Relaxed structures: Zr2SSe2Te

In Zr2SSe2Te, one Zr atom in 8 (6-fold site) was replaced by Ta or Bi. All runs used one cell of 24 atoms, in which the atoms and the lattice relaxed.

Ta substituting for Zr (6-fold site) in Zr2SSe2Te (P3m1), 1 in 8, spin-polarized, relaxed in rVV10:
{"group": "P3m1", "cell": {"a": 7.444, "c": 13.13}, "sites": [["S", "1a", 0, 0, 0.3831], ["S", "3d", 0.0001, 0.5, 0.383], ["Se", "1b", "1/3", "2/3", 0.609], ["Se", "1b", "1/3", "2/3", 0.8713], ["Se", "3d", 0.3205, 0.1603, 0.613], ["Se", "3d", 0.3206, 0.1603, 0.8681], ["Ta", "1a", 0, 0, 0.7412], ["Te", "1a", 0, 0, 0.1197], ["Te", "3d", 0.5003, 0.0007, 0.1194], ["Zr", "1b", "1/3", "2/3", 0.2752], ["Zr", "3d", 0.0035, 0.5017, 0.7401], ["Zr", "3d", 0.3334, 0.1667, 0.2765]]}
